Relaxed structures: In2GaAlN4

In In2GaAlN4, one In atom in 12 (site 2 of 4) was replaced by Ge or Pb. All runs used one cell of 48 atoms, in which the atoms and the lattice relaxed.

In2GaAlN4 (P3m1), relaxed in PBEsol (Quantum ESPRESSO):
{"group": "P3m1", "cell": {"a": 3.329, "c": 21.863}, "sites": [["Al", "1a", 0, 0, 0.877], ["Al", "1c", "2/3", "1/3", 0.2408], ["Ga", "1a", 0, 0, 0.1269], ["Ga", "1a", 0, 0, 0.627], ["In", "1a", 0, 0, 0.365], ["In", "1c", "2/3", "1/3", 0.001], ["In", "1c", "2/3", "1/3", 0.5012], ["In", "1c", "2/3", "1/3", 0.7533], ["N", "1a", 0, 0, 0.0389], ["N", "1a", 0, 0, 0.2654], ["N", "1a", 0, 0, 0.5389], ["N", "1a", 0, 0, 0.7914], ["N", "1c", "2/3", "1/3", 0.1546], ["N", "1c", "2/3", "1/3", 0.4035], ["N", "1c", "2/3", "1/3", 0.6542], ["N", "1c", "2/3", "1/3", 0.9015]]}

Ge substituting for In (site 2 of 4) in In2GaAlN4 (P3m1), 1 in 12, relaxed in PBEsol (Quantum ESPRESSO):
{"group": "P31m", "cell": {"a": 5.748, "c": 21.791}, "sites": [["Al", "1a", 0, 0, 0.8771], ["Al", "2b", "1/3", "2/3", 0.8771], ["Al", "3c", 0, 0.336, 0.2432], ["Ga", "1a", 0, 0, 0.1276], ["Ga", "1a", 0, 0, 0.6269], ["Ga", "2b", "1/3", "2/3", 0.129], ["Ga", "2b", "1/3", "2/3", 0.6255], ["Ge", "1a", 0, 0, 0.3648], ["In", "2b", "1/3", "2/3", 0.3651], ["In", "3c", 0, 0.329, 0.4992], ["In", "3c", 0, 0.3338, 0.7526], ["In", "3c", 0, 0.3342, 0.0017], ["N", "1a", 0, 0, 0.0398], ["N", "1a", 0, 0, 0.2753], ["N", "1a", 0, 0, 0.5386], ["N", "1a", 0, 0, 0.7913], ["N", "2b", "1/3", "2/3", 0.0409], ["N", "2b", "1/3", "2/3", 0.2662], ["N", "2b", "1/3", "2/3", 0.5359], ["N", "2b", "1/3", "2/3", 0.7914], ["N", "3c", 0, 0.3002, 0.3976], ["N", "3c", 0, 0.33, 0.1572], ["N", "3c", 0, 0.3335, 0.902], ["N", "3c", 0, 0.3343, 0.6529]]}

Pb substituting for In (site 2 of 4) in In2GaAlN4 (P3m1), 1 in 12, spin-polarized, relaxed in PBEsol (Quantum ESPRESSO):
{"group": "P31m", "cell": {"a": 5.775, "c": 22.006}, "sites": [["Al", "1a", 0, 0, 0.8769], ["Al", "2b", "1/3", "2/3", 0.877], ["Al", "3c", 0, 0.3358, 0.2382], ["Ga", "1a", 0, 0, 0.126], ["Ga", "1a", 0, 0, 0.6285], ["Ga", "2b", "1/3", "2/3", 0.1248], ["Ga", "2b", "1/3", "2/3", 0.6291], ["In", "2b", "1/3", "2/3", 0.3638], ["In", "3c", 0, 0.3326, 0.0001], ["In", "3c", 0, 0.3332, 0.7542], ["In", "3c", 0, 0.335, 0.5039], ["N", "1a", 0, 0, 0.0383], ["N", "1a", 0, 0, 0.2595], ["N", "1a", 0, 0, 0.5404], ["N", "1a", 0, 0, 0.792], ["N", "2b", "1/3", "2/3", 0.0374], ["N", "2b", "1/3", "2/3", 0.2642], ["N", "2b", "1/3", "2/3", 0.5415], ["N", "2b", "1/3", "2/3", 0.792], ["N", "3c", 0, 0.3329, 0.6557], ["N", "3c", 0, 0.3332, 0.9013], ["N", "3c", 0, 0.3354, 0.1526], ["N", "3c", 0, 0.3432, 0.4059], ["Pb", "1a", 0, 0, 0.3653]]}
